Relaxed structures: MnFe6Al5

Biaxial strain was applied to MnFe6Al5 in the (001) plane. Positive strain is tensile. The atoms and the rest of the lattice relaxed, so that the only stress is the imposed one.

MnFe6Al5 (Cmmm), -1% biaxial strain in the (001) plane, spin-polarized, relaxed in PBEsol (VASP):
{"group": "Cmmm", "cell": {"a": 3.96, "b": 11.875, "c": 5.707}, "sites": [["Al", "2d", 0, 0, 0.5], ["Al", "4i", 0, 0.3345, 0], ["Al", "4j", 0, 0.3337, 0.5], ["Fe", "4l", 0, 0.5, 0.2448], ["Fe", "8n", 0, 0.1649, 0.2469], ["Mn", "2a", 0, 0, 0]]}

MnFe6Al5 (Cmmm), -2% biaxial strain in the (001) plane, spin-polarized, relaxed in PBEsol (VASP):
{"group": "Cmmm", "cell": {"a": 3.92, "b": 11.755, "c": 5.767}, "sites": [["Al", "2d", 0, 0, 0.5], ["Al", "4i", 0, 0.3344, 0], ["Al", "4j", 0, 0.3337, 0.5], ["Fe", "4l", 0, 0.5, 0.2447], ["Fe", "8n", 0, 0.1649, 0.2468], ["Mn", "2a", 0, 0, 0]]}

MnFe6Al5 (Cmmm), -3% biaxial strain in the (001) plane, spin-polarized, relaxed in PBEsol (VASP):
{"group": "Cmmm", "cell": {"a": 3.88, "b": 11.636, "c": 5.83}, "sites": [["Al", "2d", 0, 0, 0.5], ["Al", "4i", 0, 0.3344, 0], ["Al", "4j", 0, 0.3337, 0.5], ["Fe", "4l", 0, 0.5, 0.2445], ["Fe", "8n", 0, 0.1648, 0.2468], ["Mn", "2a", 0, 0, 0]]}

MnFe6Al5 (Cmmm), -3% biaxial strain in the (001) plane, other dimensions held, spin-polarized, relaxed in PBEsol (VASP):
{"group": "Cmmm", "cell": {"a": 3.88, "b": 11.636, "c": 5.651}, "sites": [["Al", "2d", 0, 0, 0.5], ["Al", "4i", 0, 0.3335, 0], ["Al", "4j", 0, 0.3334, 0.5], ["Fe", "4l", 0, 0.5, 0.2443], ["Fe", "8n", 0, 0.1643, 0.2471], ["Mn", "2a", 0, 0, 0]]}
